FeCo4Mn (P6/mmm)

FeCo4Mn was derived from FeCo4Pt (P6/mmm) by replacing Pt by Mn.

We optimised the atoms and lattice with plane-wave PBEsol in VASP, keeping the symmetry. We then ran the hybrid HSE06 (our DFT code) on the result.

Computing times, on virtual CPUs of a shared AMD EPYC server
Method | k-points | One run
PBEsol (VASP) | 11×11×8 | not given
r2SCAN (our DFT code) | 11×11×8 | 89 s on 2 CPUs
HSE06 (our DFT code) | 9×9×7 | 47 s on 12 CPUs
HISS (our DFT code) | 9×9×7 | 77 s on 12 CPUs
PBEsol+DMFT (w2dynamics) | 18×18×14 | not given
One run is the wall time to compute the 6-atom cell from scratch, at fixed geometry with those k-points, plus any analysis of its bands, orbitals and charges, which differs between methods. DMFT's k-points and times are for primitive cells, which can have fewer atoms, and one run covers its bands and all the iterations of its loop.

The formation energy's elemental references include antiferromagnetic fcc Mn. The anisotropy is the energy with the spins across an axis, as a mean over such directions, less that with them along it. Here that axis is the crystal's main axis of symmetry. It is the spin-orbit part alone, with no dipolar or shape energy, for a perfectly ordered crystal at 0 K, from the magnetic force theorem on a finer k-mesh than the one listed (in the first method, 19×19×14). In tests on 17 metals, PBEsol gave the measured sign for 16, but came within a factor of two for only 10. HSE06 tends to make a metal's bands too wide and its moments too large, so a GGA is often nearer to measurement. Bulk FeCo4Mn was computed with parallel spins. At its relaxed geometry under PBEsol, the lower of two antiparallel starts ends within 15 meV per magnetic atom, so the true order is left open.

Formation energy (eV/atom): PBEsol gives 0.204
Spin moment per atom (μB): PBEsol gives 1.87, HSE06 gives 2.49
Volume per atom (Å³): PBEsol gives 10.92
Magnetocrystalline anisotropy (positive for an easy axis), in meV/atom: PBEsol gives −0.053

It has no band gap in PBEsol, and the states at the Fermi level are mainly Co d and Mn d. It has none in HSE06 or HISS either. In our DFT code, PBEsol gives a magnetocrystalline anisotropy (positive for an easy axis) of −0.020 meV/atom. r2SCAN in our DFT code disagrees on the magnetocrystalline anisotropy (positive for an easy axis), giving 0.148 meV/atom. rVV10 in our DFT code disagrees on the volume per atom, giving 11.70 Å³. Dynamical mean-field theory (PBEsol+DMFT in w2dynamics; U = 7.3 eV and J = 0.88 eV on Co d; U = 6.6 eV and J = 0.82 eV on Fe d; U = 6 eV and J = 0.76 eV on Mn d) describes the paramagnet at 600 K. Such results depend on U and J. The paramagnet is a metal whose quasiparticles are damped, so its mass enhancement is rough. It has a mass enhancement of 2.4 and unscreened d moments of up to 2.0 μB.

At 0 K, PBEsol finds it unstable, with imaginary vibration at the zone centre (down to 99i cm⁻¹). In PBEsol it is unstable against its elements.

The crystal is hexagonal (P6/mmm). Its primitive cell in fractional coordinates:
a, b, c = 3.986, 3.986, 4.762 Å; α, β, γ = 90°, 90°, 120°
Fe 0 0 0
Co 0.3333 0.6667 0.2501
Co 0.6667 0.3333 0.7499
Co 0.6667 0.3333 0.2501
Co 0.3333 0.6667 0.7499
Mn 0 0 0.5